Relaxed structures from a DFT study of Y on B's site in BP (F-43m)

They can include metastable forms and reference structures, such as a clean host or a free molecule. Learned potentials proposed many of the starting structures, and made any amorphous part.

A periodic cell (B26P27Y), relaxed in r2SCAN:
54
Lattice="-6.8043 0 6.8043 0 6.8043 6.8043 -6.8043 6.8043 0" pbc="T T T"
Y -6.818 6.814 0.783
P -3.401 3.404 3.351
P -5.673 5.676 3.372
P -7.932 7.937 3.374
B -2.271 2.276 4.495
B -4.53 4.533 4.495
B -6.802 6.806 4.52
P -5.688 3.405 5.605
P -7.942 5.667 5.638
P -3.402 5.689 5.604
P -10.204 7.925 5.606
P -5.663 7.946 5.638
P -7.918 10.209 5.606
B -4.508 2.303 6.654
B -2.294 4.508 6.654
B -6.794 4.54 6.771
B -9.071 6.815 6.771
B -4.534 6.798 6.771
B -6.81 9.074 6.771
P -7.934 3.41 7.89
P -10.2 5.673 7.891
P -5.668 5.673 7.904
P -7.937 7.941 7.904
P -3.405 7.938 7.891
P -10.205 10.209 7.863
P -5.67 10.203 7.89
P -11.943 8.472 8.324
P -8.467 11.943 8.325
B -9.065 4.544 9.043
B -4.544 4.548 9.046
B -6.803 6.807 9.042
B -9.062 9.066 9.044
B -4.54 9.068 9.043
B -6.816 2.336 9.096
B -11.28 6.79 9.092
B -2.327 6.821 9.095
B -6.787 11.279 9.093
P -7.932 5.677 10.175
P -10.168 7.934 10.201
P -5.674 7.936 10.175
P -7.928 10.17 10.202
P -12.481 10.25 10.205
P -10.244 12.485 10.205
B -6.79 4.547 11.317
B -9.068 6.819 11.309
B -4.542 6.794 11.315
B -11.334 9.082 11.325
B -6.816 9.069 11.313
B -9.075 11.336 11.325
P -7.975 7.973 12.386
P -12.441 12.45 12.4
P -10.204 10.209 12.455
B -9.076 9.081 13.563
B -11.332 11.336 13.564

A periodic cell (B26P27Y, charge +2), relaxed in r2SCAN:
54
Lattice="-6.8043 0 6.8043 0 6.8043 6.8043 -6.8043 6.8043 0" pbc="T T T"
Y -6.807 6.814 0.79
P -3.401 3.405 3.329
P -5.698 5.701 3.339
P -7.909 7.912 3.34
B -2.257 2.263 4.446
B -4.545 4.546 4.445
B -6.803 6.807 4.51
P -5.676 3.446 5.597
P -7.934 5.675 5.639
P -3.446 5.681 5.593
P -10.16 7.932 5.593
P -5.672 7.938 5.638
P -7.93 10.168 5.597
B -4.476 2.325 6.603
B -2.326 4.485 6.603
B -6.79 4.553 6.773
B -9.057 6.817 6.774
B -4.549 6.796 6.773
B -6.815 9.061 6.774
P -7.927 3.42 7.886
P -10.191 5.681 7.887
P -5.675 5.68 7.917
P -7.931 7.934 7.917
P -3.415 7.932 7.886
P -5.677 10.193 7.886
P -10.206 10.208 8.047
P -11.958 8.458 8.193
P -8.451 11.959 8.192
B -9.063 4.546 9.037
B -4.542 9.066 9.037
B -6.77 2.347 9.064
B -4.579 4.583 9.113
B -11.269 6.836 9.063
B -6.803 6.807 9.057
B -2.338 6.776 9.064
B -9.027 9.03 9.113
B -6.835 11.268 9.062
P -7.938 5.673 10.176
P -5.668 7.941 10.176
P -10.164 7.928 10.251
P -7.921 10.164 10.252
P -12.49 10.255 10.254
P -10.248 12.49 10.252
B -6.82 4.562 11.335
B -9.055 6.79 11.327
B -4.553 6.824 11.329
B -11.333 9.084 11.345
B -6.785 9.053 11.333
B -9.077 11.335 11.344
P -7.972 7.968 12.4
P -12.441 12.453 12.408
P -10.205 10.209 12.479
B -9.07 9.074 13.575
B -11.339 11.344 13.576

A periodic cell (B26P27Y, charge -2), relaxed in r2SCAN:
54
Lattice="-6.8043 0 6.8043 0 6.8043 6.8043 -6.8043 6.8043 0" pbc="T T T"
Y -6.171 6.186 0.148
B -2.336 0.053 2.333
B -0.053 2.341 2.335
P -3.423 3.424 3.378
P -5.71 5.71 3.362
P -7.977 7.979 3.398
B -4.486 0.078 4.534
B -9.053 4.535 4.528
B -0.079 4.493 4.544
B -4.567 4.568 4.511
B -6.832 6.834 4.525
B -4.537 9.055 4.53
B -2.303 2.302 4.564
P -5.693 3.425 5.649
P -3.423 5.692 5.649
P -7.95 5.694 5.653
P -10.229 7.972 5.687
P -5.694 7.951 5.653
P -7.973 10.231 5.689
B -4.528 2.348 6.813
B -2.346 4.527 6.814
B -6.823 4.559 6.805
B -9.08 6.834 6.807
B -4.557 6.824 6.805
B -6.836 9.08 6.806
P -7.953 3.408 7.925
P -10.205 5.693 7.883
P -5.689 5.689 7.931
P -7.946 7.948 7.929
P -3.405 7.956 7.924
P -10.236 10.235 7.922
P -5.696 10.206 7.88
P -12.378 8.219 8.107
P -8.205 12.382 8.097
B -9.093 4.551 9.06
B -4.562 4.562 9.082
B -6.816 6.816 9.091
B -11.33 6.851 9.085
B -9.084 9.084 9.064
B -4.551 9.097 9.056
B -6.851 11.333 9.082
P -7.952 5.676 10.202
P -10.195 7.925 10.194
P -5.675 7.953 10.198
P -12.527 10.225 10.225
P -7.921 10.196 10.19
P -10.216 12.523 10.218
B -9.072 6.822 11.338
B -6.82 9.073 11.336
P -11.947 11.951 11.88
P -7.879 7.879 12.446
P -10.123 10.126 12.446
B -9.009 9.014 13.593
B -11.206 11.208 13.572

A periodic cell (B26P27Y, charge -1, atomic moments summing to 0.4 μB), relaxed in r2SCAN:
54
Lattice="-6.8043 0 6.8043 0 6.8043 6.8043 -6.8043 6.8043 0" pbc="T T T"
Y -6.209 6.217 0.208
B -2.333 0.054 2.329
B -0.051 2.338 2.326
P -3.42 3.422 3.378
P -5.706 5.707 3.367
P -7.967 7.971 3.391
B -4.499 0.073 4.524
B -2.295 2.297 4.548
B -9.056 4.54 4.529
B -0.072 4.504 4.529
B -4.563 4.564 4.51
B -6.829 6.832 4.523
B -4.54 9.059 4.53
P -5.69 3.424 5.646
P -3.423 5.689 5.646
P -7.946 5.689 5.652
P -5.687 7.948 5.652
P -10.225 7.974 5.679
P -7.972 10.228 5.681
B -4.519 2.351 6.799
B -2.348 4.519 6.8
B -6.817 4.556 6.801
B -9.078 6.83 6.796
B -4.553 6.819 6.801
B -6.83 9.078 6.796
P -7.95 3.408 7.921
P -10.201 5.69 7.892
P -5.685 5.686 7.929
P -7.947 7.949 7.928
P -3.406 7.953 7.921
P -10.234 10.233 7.92
P -5.69 10.201 7.891
P -12.344 8.245 8.116
P -8.238 12.344 8.115
B -9.088 4.549 9.06
B -4.56 4.561 9.079
B -6.814 6.815 9.079
B -11.324 6.852 9.087
B -9.084 9.085 9.063
B -4.548 9.09 9.058
B -6.852 11.324 9.086
P -7.954 5.68 10.198
P -10.191 7.932 10.203
P -5.678 7.954 10.196
P -12.523 10.224 10.221
P -7.929 10.191 10.202
P -10.218 12.522 10.217
B -9.071 6.82 11.34
B -6.819 9.07 11.341
P -11.973 11.977 11.903
P -10.131 10.133 12.45
P -7.885 7.881 12.453
B -9.016 9.02 13.592
B -11.221 11.221 13.573

A periodic cell (B26P27Y, charge +1, atomic moments summing to 0.6 μB), relaxed in r2SCAN:
54
Lattice="-6.8043 0 6.8043 0 6.8043 6.8043 -6.8043 6.8043 0" pbc="T T T"
Y -6.813 6.81 0.799
P -3.398 3.405 3.349
P -5.684 5.688 3.366
P -7.92 7.926 3.37
B -2.264 2.271 4.483
B -4.536 4.539 4.48
B -6.801 6.807 4.526
P -5.681 3.424 5.609
P -7.938 5.671 5.646
P -3.421 5.686 5.607
P -10.185 7.928 5.608
P -5.665 7.944 5.646
P -7.922 10.193 5.609
B -4.493 2.313 6.644
B -2.307 4.499 6.644
B -6.793 4.545 6.779
B -9.065 6.816 6.779
B -4.538 6.799 6.779
B -6.811 9.07 6.779
P -7.93 3.414 7.896
P -10.194 5.677 7.896
P -5.671 5.678 7.914
P -7.932 7.937 7.914
P -3.408 7.937 7.897
P -10.205 10.211 7.946
P -5.671 10.199 7.895
P -11.955 8.459 8.269
P -8.449 11.961 8.266
B -9.063 4.545 9.047
B -4.539 9.07 9.048
B -6.795 2.339 9.092
B -4.558 4.564 9.081
B -11.275 6.81 9.088
B -6.801 6.807 9.054
B -2.33 6.803 9.091
B -9.046 9.052 9.078
B -6.806 11.275 9.088
P -7.933 5.675 10.18
P -10.165 7.934 10.23
P -5.669 7.938 10.18
P -7.926 10.169 10.231
P -12.485 10.255 10.235
P -10.246 12.489 10.234
B -6.803 4.558 11.333
B -9.063 6.803 11.32
B -4.548 6.809 11.329
B -11.333 9.084 11.34
B -6.798 9.065 11.324
B -9.076 11.337 11.34
P -7.977 7.975 12.389
P -12.443 12.456 12.415
P -10.204 10.209 12.473
B -9.071 9.077 13.575
B -11.335 11.341 13.576

A periodic cell (B63P64Y), relaxed in r2SCAN:
128
Lattice="-9.0723 0 9.0723 0 9.0723 9.0723 -9.0723 9.0723 0" pbc="T T T"
B -2.258 2.264 0.006
B -4.522 4.521 0
Y -8.69 8.544 0.522
B -2.345 0.048 2.344
B -4.548 2.277 2.272
B -6.811 4.546 2.271
B -4.554 6.818 2.266
P -3.411 3.416 3.401
P -5.681 5.685 3.399
P -7.961 7.967 3.42
P -10.207 10.231 3.412
B -4.546 0.009 4.543
B -6.808 2.278 4.53
B -2.278 2.281 4.542
B -4.544 4.546 4.535
B -0.006 4.543 4.539
B -6.812 6.812 4.533
B -6.807 11.354 4.548
B -11.352 6.807 4.552
B -9.088 9.09 4.552
B -4.52 9.083 4.561
P -5.678 3.416 5.668
P -7.95 5.678 5.671
P -3.411 5.683 5.669
P -10.218 7.945 5.679
P -5.675 7.952 5.672
P -12.481 10.215 5.67
P -7.94 10.221 5.678
P -10.21 12.485 5.67
B -6.735 0.032 6.722
B -9.072 2.253 6.83
B -4.535 2.28 6.799
B -11.338 4.53 6.816
B -2.278 4.537 6.799
B -6.808 4.553 6.802
B -13.605 6.806 6.804
B -9.076 6.813 6.809
B -4.548 6.809 6.805
B -11.347 9.081 6.807
B -6.809 9.078 6.81
B -2.256 9.077 6.821
B -9.081 11.345 6.807
B -4.527 11.339 6.814
B -6.807 13.604 6.802
P -7.939 3.422 7.936
P -10.21 5.678 7.942
P -5.674 5.678 7.944
P -12.477 7.947 7.937
P -7.941 7.946 7.943
P -3.412 7.947 7.933
P -14.741 10.225 7.932
P -10.213 10.214 7.94
P -5.67 10.213 7.942
P -12.481 12.484 7.939
P -7.942 12.476 7.936
P -10.208 14.742 7.925
B -2.353 6.73 9.032
B -6.731 2.365 9.054
B -9.072 4.549 9.078
B -4.542 4.535 9.072
B -11.344 6.813 9.074
B -6.808 6.81 9.076
B -13.607 9.091 9.063
B -9.077 9.078 9.073
B -4.54 9.073 9.079
B -11.347 11.345 9.07
B -6.809 11.342 9.074
B -9.089 13.6 9.063
P -10.216 3.426 10.213
P -12.486 5.684 10.204
P -7.939 5.682 10.213
P -10.21 7.947 10.209
P -5.675 7.944 10.212
P -14.746 7.97 10.187
P -12.476 10.219 10.21
P -7.943 10.211 10.208
P -3.413 10.224 10.208
P -14.706 12.52 10.203
P -10.217 12.472 10.21
P -5.677 12.483 10.205
P -12.516 14.705 10.189
P -7.96 14.732 10.189
P -16.782 10.577 10.437
P -10.67 16.648 10.576
B -6.802 4.549 11.346
B -11.351 4.554 11.342
B -9.077 6.811 11.341
B -4.54 6.808 11.341
B -11.344 9.078 11.341
B -6.808 9.077 11.341
B -13.604 11.349 11.347
B -9.076 11.342 11.341
B -11.35 13.597 11.345
B -9.088 2.372 11.419
B -15.833 9.135 11.393
B -9.11 15.798 11.426
P -10.21 5.68 12.475
P -7.941 7.945 12.472
P -12.484 7.954 12.475
P -14.712 10.222 12.516
P -10.209 10.212 12.478
P -5.676 10.212 12.476
P -17.021 12.529 12.518
P -12.472 12.473 12.487
P -7.949 12.482 12.478
P -10.219 14.693 12.534
P -14.742 14.754 12.477
P -12.516 17.038 12.517
B -11.35 6.81 13.601
B -6.806 6.808 13.604
B -9.072 9.075 13.607
B -11.336 11.335 13.625
B -13.608 13.612 13.612
B -9.082 13.579 13.644
P -10.216 7.944 14.732
P -7.94 10.221 14.736
P -17.022 14.71 14.702
P -14.709 17.028 14.71
P -12.461 10.201 14.764
P -14.736 12.478 14.751
P -10.2 12.457 14.773
P -12.474 14.742 14.753
B -9.094 6.734 15.782
P -16.779 16.784 16.645
P -10.188 10.192 17.047
P -12.462 12.468 17.026
P -14.711 14.712 17.011
B -15.835 15.834 18.099

A periodic cell (B63P64Y, charge +2), relaxed in r2SCAN:
128
Lattice="-9.0723 0 9.0723 0 9.0723 9.0723 -9.0723 9.0723 0" pbc="T T T"
B -4.538 4.538 0.012
B -6.792 6.793 0.001
Y -9.028 9.036 0.758
B -4.541 2.265 2.276
B -6.809 4.533 2.278
B -2.264 4.541 2.279
B -4.53 6.807 2.28
P -3.402 3.404 3.397
P -5.668 5.67 3.398
P -7.955 7.955 3.425
P -10.183 10.187 3.41
B -6.804 2.267 4.54
B -2.265 2.269 4.522
B -4.536 4.534 4.535
B -6.799 6.799 4.529
B -2.268 6.804 4.543
B -4.547 0.008 4.552
B -9.065 4.516 4.562
B -11.348 6.795 4.572
B -9.071 9.072 4.565
B -4.515 9.065 4.57
B -6.797 11.351 4.568
B -9.081 13.626 4.567
P -5.668 3.404 5.666
P -7.943 5.679 5.668
P -3.405 5.668 5.668
P -10.21 7.937 5.694
P -5.676 7.944 5.672
P -12.462 10.204 5.663
P -7.934 10.213 5.693
P -10.205 12.469 5.672
B -6.776 0.009 6.772
B -9.067 2.283 6.794
B -4.518 2.27 6.785
B -11.338 4.533 6.825
B -6.801 4.548 6.791
B -2.276 4.521 6.795
B -13.614 6.806 6.825
B -9.068 6.805 6.814
B -4.548 6.798 6.794
B -0.008 6.79 6.792
B -11.34 9.076 6.814
B -6.806 9.069 6.816
B -2.277 9.068 6.803
B -9.076 11.34 6.815
B -4.533 11.338 6.826
B -6.807 13.614 6.825
P -7.942 3.436 7.918
P -10.206 5.678 7.947
P -5.682 5.679 7.935
P -12.472 7.942 7.947
P -7.941 7.942 7.949
P -3.434 7.941 7.925
P -14.711 10.206 7.912
P -10.206 10.207 7.948
P -5.677 10.209 7.949
P -12.472 12.465 7.935
P -7.94 12.473 7.949
P -10.211 14.713 7.925
B -6.714 2.354 8.968
B -4.54 4.535 9.036
B -2.367 6.709 8.989
B -11.355 2.286 9.069
B -9.064 4.547 9.078
B -11.338 6.808 9.082
B -6.807 6.805 9.079
B -13.6 9.082 9.077
B -9.074 9.072 9.083
B -4.548 9.063 9.079
B -11.34 11.339 9.08
B -6.809 11.338 9.084
B -9.083 13.599 9.079
P -10.203 3.42 10.202
P -12.472 5.675 10.211
P -7.939 5.682 10.216
P -14.727 7.946 10.206
P -10.206 7.941 10.217
P -5.683 7.939 10.216
P -12.464 10.207 10.217
P -7.942 10.207 10.216
P -3.419 10.207 10.2
P -14.697 12.52 10.237
P -10.208 12.465 10.216
P -5.674 12.475 10.21
P -12.543 14.677 10.24
P -7.947 14.731 10.204
P -16.511 10.704 10.539
P -10.701 16.521 10.54
B -9.04 2.34 11.377
B -6.808 4.559 11.363
B -9.073 6.808 11.353
B -4.566 6.798 11.36
B -15.799 9.096 11.39
B -11.338 9.071 11.354
B -6.81 9.071 11.351
B -2.321 9.056 11.37
B -13.583 11.338 11.361
B -9.075 11.336 11.353
B -11.347 13.58 11.362
B -9.096 15.811 11.389
P -10.206 5.677 12.486
P -12.471 7.942 12.487
P -7.942 7.942 12.486
P -14.69 10.219 12.544
P -10.207 10.206 12.487
P -5.676 10.207 12.481
P -17.003 12.531 12.547
P -12.47 12.466 12.507
P -7.94 12.471 12.483
P -14.756 14.748 12.507
P -10.225 14.689 12.545
P -12.523 16.991 12.535
B -6.816 6.81 13.626
B -9.073 9.072 13.619
B -11.334 11.33 13.633
B -13.609 13.609 13.628
P -10.209 7.94 14.75
P -7.938 10.21 14.744
P -14.734 17.009 14.743
P -12.477 10.201 14.764
P -14.738 12.482 14.774
P -10.205 12.478 14.755
P -17.018 14.741 14.759
P -12.483 14.738 14.777
P -16.927 16.95 16.912
P -10.259 10.275 16.951
P -12.487 12.489 17.032
P -14.736 14.734 17.037

A periodic cell (B63P64Y, charge +1, atomic moments summing to 0.6 μB), relaxed in r2SCAN:
128
Lattice="-9.0723 0 9.0723 0 9.0723 9.0723 -9.0723 9.0723 0" pbc="T T T"
B -4.538 4.538 0.004
Y -9.04 9.008 0.742
P -3.404 3.407 3.395
P -5.668 5.671 3.396
P -7.948 7.95 3.425
P -10.197 10.2 3.414
B -2.274 2.274 4.529
B -4.536 4.535 4.534
B -6.797 6.796 4.532
B -2.268 6.805 4.536
B -4.554 0.003 4.553
B -9.07 4.513 4.558
B -0.003 4.555 4.559
B -11.348 6.797 4.556
B -9.074 9.073 4.56
B -4.514 9.07 4.561
B -6.799 11.347 4.555
P -5.67 3.405 5.665
P -7.943 5.673 5.666
P -3.404 5.672 5.666
P -10.214 7.935 5.684
P -5.67 7.945 5.668
P -12.473 10.207 5.664
P -7.933 10.216 5.684
P -10.205 12.476 5.667
B -4.524 2.271 6.791
B -11.341 4.532 6.812
B -6.802 4.545 6.793
B -2.273 4.525 6.794
B -13.614 6.804 6.813
B -9.068 6.804 6.807
B -4.545 6.801 6.795
B -11.342 9.076 6.807
B -6.805 9.068 6.808
B -9.077 11.341 6.808
B -4.532 11.34 6.812
B -6.805 13.614 6.813
P -7.942 3.424 7.918
P -10.207 5.675 7.938
P -5.675 5.676 7.932
P -12.475 7.941 7.938
P -7.939 7.941 7.943
P -3.421 7.946 7.921
P -14.724 10.208 7.914
P -10.208 10.209 7.942
P -5.673 10.21 7.939
P -12.472 12.473 7.932
P -7.939 12.476 7.939
P -10.204 14.728 7.918
B -6.721 2.352 8.991
B -4.536 4.533 9.043
B -2.355 6.719 8.994
B -9.066 4.544 9.071
B -11.339 6.807 9.073
B -6.805 6.803 9.072
B -13.603 9.081 9.07
B -9.073 9.072 9.075
B -4.545 9.066 9.072
B -11.341 11.34 9.071
B -6.808 11.339 9.074
B -9.082 13.602 9.071
P -10.21 3.42 10.199
P -12.474 5.676 10.204
P -7.937 5.679 10.209
P -14.731 7.945 10.2
P -10.206 7.941 10.209
P -5.678 7.938 10.209
P -12.467 10.21 10.209
P -7.94 10.208 10.208
P -3.418 10.213 10.195
P -14.696 12.521 10.197
P -10.21 12.469 10.209
P -5.674 12.477 10.204
P -12.526 14.69 10.196
P -7.943 14.735 10.197
P -16.531 10.699 10.571
P -10.715 16.516 10.592
B -11.339 4.544 11.345
B -6.802 4.548 11.344
B -13.604 6.808 11.345
B -9.073 6.805 11.342
B -4.552 6.797 11.343
B -11.339 9.071 11.343
B -6.806 9.072 11.342
B -13.594 11.342 11.344
B -9.072 11.338 11.342
B -4.543 11.34 11.344
B -11.346 13.59 11.345
B -6.808 13.606 11.344
B -9.07 2.337 11.387
B -15.805 9.082 11.397
B -2.333 9.076 11.386
B -9.079 15.807 11.398
P -10.204 5.677 12.48
P -12.472 7.944 12.481
P -7.939 7.941 12.475
P -14.693 10.211 12.528
P -10.206 10.208 12.476
P -5.675 10.206 12.478
P -17.011 12.525 12.526
P -12.471 12.47 12.485
P -7.941 12.474 12.479
P -14.75 14.749 12.483
P -10.211 14.691 12.53
P -12.525 17.009 12.525
B -6.809 6.806 13.613
B -9.072 9.072 13.608
B -11.336 11.333 13.618
B -6.805 11.341 13.606
B -13.609 13.608 13.611
P -10.208 7.942 14.741
P -12.474 10.204 14.75
P -7.939 10.212 14.739
P -10.205 12.477 14.746
P -17.015 14.741 14.742
P -14.737 17.014 14.736
P -14.739 12.483 14.757
P -12.481 14.74 14.758
B -9.075 6.785 15.85
B -6.779 9.078 15.843
B -11.351 9.075 15.864
B -9.072 11.356 15.859
P -10.262 10.278 16.946
P -16.93 16.948 16.9
P -12.489 12.492 17.022
P -14.733 14.735 17.026
B -11.36 11.362 18.133
B -15.862 15.864 18.135

A periodic cell (B26P27Y, charge +2), relaxed in HSE06:
54
Lattice="-6.8043 0 6.8043 0 6.8043 6.8043 -6.8043 6.8043 0" pbc="T T T"
Y -6.806 6.812 0.827
P -3.401 3.405 3.324
P -5.701 5.704 3.336
P -7.905 7.91 3.338
B -2.256 2.263 4.442
B -4.546 4.547 4.441
B -6.803 6.807 4.513
P -5.678 3.45 5.593
P -7.933 5.675 5.64
P -3.452 5.683 5.59
P -10.155 7.931 5.59
P -5.673 7.938 5.64
P -7.929 10.164 5.593
B -4.469 2.331 6.6
B -2.333 4.479 6.6
B -6.792 4.551 6.777
B -9.059 6.816 6.776
B -4.547 6.798 6.776
B -6.814 9.062 6.777
P -7.93 3.418 7.884
P -10.193 5.679 7.885
P -5.677 5.682 7.914
P -7.929 7.931 7.914
P -3.413 7.935 7.886
P -5.676 10.196 7.884
P -10.206 10.209 8.057
P -11.945 8.471 8.195
P -8.465 11.947 8.195
B -9.062 4.548 9.036
B -4.544 9.066 9.036
B -6.769 2.347 9.061
B -4.581 4.585 9.114
B -11.269 6.838 9.059
B -6.803 6.807 9.059
B -2.337 6.775 9.061
B -9.025 9.028 9.114
B -6.837 11.267 9.06
P -7.938 5.672 10.176
P -10.166 7.926 10.249
P -5.668 7.941 10.175
P -7.921 10.165 10.251
P -12.489 10.253 10.253
P -10.245 12.491 10.25
B -6.82 4.561 11.335
B -9.056 6.788 11.327
B -4.551 6.825 11.329
B -11.334 9.082 11.345
B -6.786 9.053 11.334
B -9.076 11.336 11.345
P -7.967 7.96 12.404
P -12.445 12.458 12.408
P -10.205 10.209 12.478
B -9.069 9.072 13.571
B -11.34 11.345 13.571

A periodic cell (B26P27Y, charge +1, net moment 1 μB), relaxed in HSE06:
54
Lattice="-6.8043 0 6.8043 0 6.8043 6.8043 -6.8043 6.8043 0" pbc="T T T"
Y -6.812 6.812 0.815
P -3.4 3.405 3.347
P -5.685 5.69 3.367
P -7.919 7.926 3.369
B -2.264 2.272 4.481
B -4.536 4.539 4.481
B -6.802 6.808 4.526
P -5.684 3.425 5.608
P -7.938 5.672 5.646
P -3.423 5.688 5.606
P -10.182 7.928 5.607
P -5.666 7.944 5.646
P -7.92 10.191 5.609
B -4.492 2.314 6.643
B -2.308 4.498 6.643
B -6.794 4.545 6.781
B -9.065 6.815 6.781
B -4.539 6.8 6.781
B -6.81 9.07 6.781
P -7.932 3.413 7.895
P -10.197 5.677 7.896
P -5.671 5.678 7.914
P -7.933 7.937 7.914
P -3.407 7.938 7.896
P -10.204 10.211 7.937
P -5.672 10.202 7.895
P -11.946 8.47 8.277
P -8.461 11.951 8.276
B -9.064 4.546 9.046
B -4.54 9.069 9.046
B -6.794 2.34 9.091
B -4.555 4.562 9.076
B -11.276 6.812 9.088
B -6.802 6.808 9.055
B -2.33 6.802 9.09
B -9.048 9.054 9.075
B -6.809 11.276 9.089
P -7.934 5.675 10.18
P -10.163 7.932 10.23
P -5.67 7.94 10.18
P -7.925 10.166 10.231
P -12.483 10.255 10.233
P -10.246 12.488 10.231
B -6.803 4.555 11.33
B -9.06 6.804 11.323
B -4.545 6.811 11.325
B -11.333 9.082 11.339
B -6.801 9.061 11.328
B -9.074 11.338 11.338
P -7.969 7.965 12.4
P -12.441 12.455 12.406
P -10.203 10.21 12.471
B -9.071 9.076 13.573
B -11.336 11.342 13.573

A periodic cell (B26P27Y), relaxed in HSE06:
54
Lattice="-6.8043 0 6.8043 0 6.8043 6.8043 -6.8043 6.8043 0" pbc="T T T"
Y -6.806 6.822 0.812
P -3.401 3.405 3.35
P -5.675 5.678 3.374
P -7.931 7.937 3.376
B -2.271 2.277 4.496
B -4.532 4.533 4.494
B -6.803 6.807 4.521
P -5.689 3.407 5.606
P -7.942 5.668 5.638
P -3.405 5.69 5.605
P -10.202 7.924 5.606
P -5.663 7.946 5.639
P -7.917 10.208 5.606
B -4.512 2.299 6.655
B -2.29 4.512 6.656
B -6.797 4.539 6.773
B -9.072 6.813 6.773
B -4.533 6.8 6.773
B -6.809 9.075 6.773
P -10.206 10.209 7.842
P -7.936 3.408 7.891
P -10.203 5.673 7.892
P -5.668 5.673 7.902
P -7.938 7.94 7.902
P -3.403 7.94 7.892
P -5.67 10.206 7.89
P -11.942 8.474 8.332
P -8.471 11.94 8.337
B -9.065 4.544 9.041
B -4.54 4.543 9.037
B -6.803 6.807 9.039
B -9.067 9.069 9.037
B -4.54 9.07 9.042
B -6.816 2.338 9.099
B -11.279 6.791 9.095
B -2.328 6.821 9.099
B -6.789 11.278 9.097
P -7.932 5.677 10.173
P -10.164 7.932 10.201
P -5.674 7.936 10.172
P -7.929 10.164 10.202
P -12.481 10.253 10.204
P -10.248 12.483 10.204
B -6.792 4.547 11.316
B -9.066 6.817 11.31
B -4.54 6.797 11.312
B -11.336 9.078 11.321
B -6.814 9.068 11.313
B -9.073 11.337 11.322
P -7.972 7.97 12.385
P -10.205 10.208 12.45
P -12.438 12.449 12.39
B -9.077 9.08 13.56
B -11.332 11.336 13.561

A periodic cell (B26P27Y, charge -2), relaxed in HSE06:
54
Lattice="-6.8043 0 6.8043 0 6.8043 6.8043 -6.8043 6.8043 0" pbc="T T T"
Y -6.144 6.159 0.137
B -2.334 0.062 2.333
B -0.061 2.342 2.334
P -3.424 3.423 3.385
P -5.712 5.713 3.364
P -7.977 7.981 3.409
B -4.483 0.077 4.537
B -9.056 4.537 4.525
B -0.078 4.49 4.546
B -4.569 4.57 4.512
B -6.832 6.834 4.531
B -4.537 9.059 4.526
B -2.304 2.304 4.573
P -5.693 3.424 5.647
P -3.424 5.692 5.649
P -7.952 5.692 5.655
P -10.23 7.972 5.694
P -5.691 7.955 5.654
P -7.971 10.232 5.695
B -4.531 2.348 6.815
B -2.346 4.529 6.816
B -6.821 4.56 6.804
B -9.079 6.833 6.809
B -4.558 6.823 6.804
B -6.834 9.079 6.809
P -7.956 3.413 7.922
P -10.209 5.691 7.884
P -5.685 5.686 7.936
P -7.948 7.95 7.934
P -3.409 7.958 7.922
P -10.239 10.238 7.923
P -5.693 10.21 7.881
P -12.39 8.219 8.106
P -8.205 12.391 8.097
B -9.096 4.552 9.062
B -4.561 4.562 9.09
B -11.339 6.849 9.076
B -6.815 6.815 9.092
B -9.088 9.088 9.063
B -4.552 9.098 9.057
B -6.849 11.34 9.076
P -7.951 5.672 10.203
P -10.202 7.925 10.188
P -5.671 7.952 10.201
P -12.534 10.22 10.221
P -7.922 10.201 10.186
P -10.211 12.531 10.213
B -9.077 6.823 11.331
B -6.824 9.074 11.332
P -11.928 11.933 11.866
P -7.878 7.873 12.439
P -10.118 10.122 12.448
B -9.004 9.008 13.59
B -11.204 11.207 13.574

A periodic cell (B26P27Y, charge -1, net moment 1 μB), relaxed in HSE06:
54
Lattice="-6.8043 0 6.8043 0 6.8043 6.8043 -6.8043 6.8043 0" pbc="T T T"
Y -6.192 6.192 0.216
B -2.33 0.063 2.326
B -0.06 2.338 2.325
P -3.423 3.423 3.384
P -5.708 5.709 3.373
P -7.966 7.97 3.401
B -4.495 0.07 4.522
B -9.06 4.541 4.528
B -0.069 4.5 4.526
B -4.565 4.566 4.513
B -6.829 6.831 4.531
B -4.541 9.063 4.528
B -2.296 2.298 4.552
P -5.693 3.425 5.645
P -3.424 5.693 5.645
P -7.949 5.686 5.653
P -10.223 7.972 5.681
P -5.684 7.95 5.653
P -7.97 10.227 5.683
B -4.52 2.353 6.797
B -2.348 4.521 6.798
B -6.816 4.558 6.802
B -9.077 6.828 6.799
B -4.555 6.819 6.802
B -6.828 9.077 6.798
P -7.953 3.412 7.917
P -10.203 5.687 7.895
P -5.683 5.685 7.932
P -7.95 7.95 7.932
P -3.409 7.955 7.917
P -10.235 10.237 7.918
P -5.687 10.202 7.894
P -12.346 8.251 8.117
P -8.239 12.348 8.115
B -9.088 4.548 9.062
B -4.559 4.562 9.085
B -11.333 6.848 9.08
B -6.814 6.814 9.081
B -9.088 9.089 9.063
B -4.547 9.09 9.061
B -6.847 11.331 9.081
P -7.954 5.679 10.199
P -10.198 7.93 10.197
P -5.677 7.954 10.199
P -12.528 10.217 10.213
P -7.928 10.197 10.197
P -10.209 12.529 10.21
B -9.074 6.825 11.336
B -6.824 9.071 11.338
P -11.958 11.962 11.89
P -7.882 7.877 12.45
P -10.128 10.131 12.451
B -9.012 9.016 13.589
B -11.223 11.223 13.573
